Relaxed structures: SrCuMnGe2

Films of SrCuMnGe2 with (100) faces were cut to different thicknesses. Each has the bulk's composition, and bare surfaces. The in-plane lattice was held at the bulk's, and all atoms relaxed.

The (100) surface of SrCuMnGe2 (I-4m2), 4.2 Å film, spin-polarized, relaxed in PBEsol:
10
Lattice="10.4442 0 0 0 4.2028 0 0 0 15.1005" pbc="T T F"
Ge 0.995 2.101 6.078
Mn 2.315 0 6.206
Sr 5.662 2.101 6.474
Ge 9.104 2.101 7.011
Cu 8.035 0 7.426
Cu 2.813 2.101 7.674
Ge 3.882 0 8.089
Sr 0.44 0 8.627
Mn 7.537 2.101 8.895
Ge 6.217 0 9.023

The (100) surface of SrCuMnGe2 (I-4m2), 6.3 Å film, spin-polarized, relaxed in PBEsol:
15
Lattice="10.4442 0 0 0 4.2028 0 0 0 17.201" pbc="T T F"
Ge 1.309 2.101 6.403
Sr 5.248 2.101 6.495
Ge 9.092 2.101 6.544
Mn 2.483 0 6.673
Cu 8.032 0 6.847
Sr 0.024 0 8.6
Ge 3.919 0 8.6
Ge 6.474 0 8.6
Cu 2.578 2.101 8.6
Mn 7.787 2.101 8.6
Cu 8.032 0 10.353
Mn 2.483 0 10.528
Sr 5.248 2.101 10.706
Ge 9.092 2.101 10.657
Ge 1.309 2.101 10.798

The (100) surface of SrCuMnGe2 (I-4m2), 8.4 Å film, spin-polarized, relaxed in PBEsol:
20
Lattice="10.4442 0 0 0 4.2028 0 0 0 19.3015" pbc="T T F"
Ge 1.281 2.101 6.365
Sr 5.296 2.101 6.533
Ge 9.099 2.101 6.471
Mn 2.485 0 6.623
Cu 8.017 0 6.822
Cu 2.589 2.101 8.528
Sr 0.002 0 8.586
Ge 3.877 0 8.609
Mn 7.821 2.101 8.57
Ge 6.531 0 8.666
Ge 1.309 2.101 10.636
Mn 2.599 0 10.731
Sr 5.224 2.101 10.716
Ge 9.099 2.101 10.692
Cu 7.811 0 10.773
Cu 2.795 2.101 12.479
Mn 7.708 2.101 12.679
Sr 0.073 0 12.768
Ge 3.877 0 12.83
Ge 6.503 0 12.937
